Relaxed structures: Pb3SnS4

Superlattices of Pb3SnS4 and Pb3SnSe4 were built with (001) interfaces. Each has n planes of S and then n of Se, and n was varied. Each stands free: its atoms and lattice relaxed, so the two kinds of layer share one in-plane lattice. The two pure crystals are given unstrained, in the same structure.

Pb3SnS4 (Pmm2), relaxed in r2SCAN (VASP):
{"group": "Pmm2", "cell": {"a": 4.195, "b": 8.384, "c": 6.026}, "sites": [["Pb", "1d", 0.5, 0.5, 0.2612], ["Pb", "2g", 0, 0.2497, 0.7456], ["S", "1c", 0.5, 0, 0.7008], ["S", "1d", 0.5, 0.5, 0.7413], ["S", "2g", 0, 0.2461, 0.2691], ["Sn", "1c", 0.5, 0, 0.2674]]}

Pb3SnS4 (Pmm2), relaxed in PBEsol (VASP):
{"group": "Pmm2", "cell": {"a": 4.137, "b": 8.278, "c": 5.899}, "sites": [["Pb", "1d", 0.5, 0.5, 0.2567], ["Pb", "2g", 0, 0.2493, 0.7536], ["S", "1c", 0.5, 0, 0.7225], ["S", "1d", 0.5, 0.5, 0.7443], ["S", "2g", 0, 0.2438, 0.2532], ["Sn", "1c", 0.5, 0, 0.263]]}

Pb3SnS4 (Pmm2), relaxed in WC (SIESTA):
{"group": "Pmm2", "cell": {"a": 4.164, "b": 8.332, "c": 5.924}, "sites": [["Pb", "1d", 0.5, 0.5, 0.2535], ["Pb", "2g", 0, 0.2492, 0.7531], ["S", "1c", 0.5, 0, 0.7283], ["S", "1d", 0.5, 0.5, 0.7464], ["S", "2g", 0, 0.2437, 0.2536], ["Sn", "1c", 0.5, 0, 0.2583]]}

Pb3SnSe2S2 (Pmm2), 1 + 1 superlattice, unstable to distortion according to a learned potential, relaxed in r2SCAN (VASP):
{"group": "Pmm2", "cell": {"a": 4.271, "b": 8.54, "c": 6.121}, "sites": [["Pb", "1d", 0.5, 0.5, 0.2593], ["Pb", "2g", 0, 0.2491, 0.7726], ["S", "2g", 0, 0.2449, 0.2383], ["Se", "1c", 0.5, 0, 0.7158], ["Se", "1d", 0.5, 0.5, 0.7421], ["Sn", "1c", 0.5, 0, 0.2611]]}

Pb3SnSe2S2 (Pmm2), 1 + 1 superlattice, unstable to distortion according to a learned potential, relaxed in PBEsol (VASP):
{"group": "Pmm2", "cell": {"a": 4.214, "b": 8.433, "c": 5.997}, "sites": [["Pb", "1d", 0.5, 0.5, 0.2538], ["Pb", "2g", 0, 0.2491, 0.7626], ["S", "2g", 0, 0.2434, 0.2439], ["Se", "1c", 0.5, 0, 0.7342], ["Se", "1d", 0.5, 0.5, 0.7444], ["Sn", "1c", 0.5, 0, 0.2545]]}

Pb3SnSe2S2 (Pmm2), 2 + 2 superlattice, relaxed in r2SCAN (VASP):
{"group": "Pmm2", "cell": {"a": 4.273, "b": 8.543, "c": 12.177}, "sites": [["Pb", "1c", 0.5, 0, 0.1244], ["Pb", "1c", 0.5, 0, 0.6356], ["Pb", "2g", 0, 0.25, 0.3718], ["Pb", "2g", 0, 0.2505, 0.8808], ["S", "1c", 0.5, 0, 0.8737], ["S", "1d", 0.5, 0.5, 0.8587], ["S", "2g", 0, 0.2544, 0.1253], ["Se", "1c", 0.5, 0, 0.3704], ["Se", "1d", 0.5, 0.5, 0.3564], ["Se", "2g", 0, 0.2551, 0.6282], ["Sn", "1d", 0.5, 0.5, 0.1285], ["Sn", "1d", 0.5, 0.5, 0.64]]}

Pb3SnSe2S2 (Pmm2), 2 + 2 superlattice, relaxed in PBEsol (VASP):
{"group": "Pmm2", "cell": {"a": 4.212, "b": 8.43, "c": 11.982}, "sites": [["Pb", "1c", 0.5, 0, 0.123], ["Pb", "1c", 0.5, 0, 0.6339], ["Pb", "2g", 0, 0.2506, 0.3719], ["Pb", "2g", 0, 0.2506, 0.8817], ["S", "1c", 0.5, 0, 0.8744], ["S", "1d", 0.5, 0.5, 0.8664], ["S", "2g", 0, 0.2562, 0.123], ["Se", "1c", 0.5, 0, 0.3715], ["Se", "1d", 0.5, 0.5, 0.3639], ["Se", "2g", 0, 0.2563, 0.6253], ["Sn", "1d", 0.5, 0.5, 0.1255], ["Sn", "1d", 0.5, 0.5, 0.6377]]}

Pb3SnSe2S2 (Pmm2), 2 + 2 superlattice, relaxed in WC (SIESTA):
{"group": "Pmm2", "cell": {"a": 4.24, "b": 8.497, "c": 12.043}, "sites": [["Pb", "1c", 0.5, 0, 0.1221], ["Pb", "1c", 0.5, 0, 0.6326], ["Pb", "2g", 0, 0.2507, 0.881], ["Pb", "2g", 0, 0.2507, 0.3706], ["S", "1c", 0.5, 0, 0.8759], ["S", "1d", 0.5, 0.5, 0.8707], ["S", "2g", 0, 0.2564, 0.1229], ["Se", "1c", 0.5, 0, 0.3737], ["Se", "1d", 0.5, 0.5, 0.3682], ["Se", "2g", 0, 0.2562, 0.6248], ["Sn", "1d", 0.5, 0.5, 0.123], ["Sn", "1d", 0.5, 0.5, 0.6352]]}

Pb3SnSe4 (Pmm2), relaxed in r2SCAN (VASP):
{"group": "Pmm2", "cell": {"a": 4.338, "b": 8.676, "c": 6.204}, "sites": [["Pb", "1d", 0.5, 0.5, 0.262], ["Pb", "2g", 0, 0.2497, 0.7607], ["Se", "1c", 0.5, 0, 0.7201], ["Se", "1d", 0.5, 0.5, 0.7423], ["Se", "2g", 0, 0.2449, 0.2429], ["Sn", "1c", 0.5, 0, 0.2685]]}

Pb3SnSe4 (Pmm2), relaxed in PBEsol (VASP):
{"group": "Pmm2", "cell": {"a": 4.278, "b": 8.563, "c": 6.09}, "sites": [["Pb", "1d", 0.5, 0.5, 0.2548], ["Pb", "2g", 0, 0.2494, 0.754], ["Se", "1c", 0.5, 0, 0.7351], ["Se", "1d", 0.5, 0.5, 0.7455], ["Se", "2g", 0, 0.2437, 0.2481], ["Sn", "1c", 0.5, 0, 0.2604]]}

Pb3SnSe4 (Pmm2), relaxed in WC (SIESTA):
{"group": "Pmm2", "cell": {"a": 4.311, "b": 8.631, "c": 6.129}, "sites": [["Pb", "1d", 0.5, 0.5, 0.2541], ["Pb", "2g", 0, 0.2495, 0.7537], ["Se", "1c", 0.5, 0, 0.7393], ["Se", "1d", 0.5, 0.5, 0.7481], ["Se", "2g", 0, 0.2441, 0.2471], ["Sn", "1c", 0.5, 0, 0.2568]]}
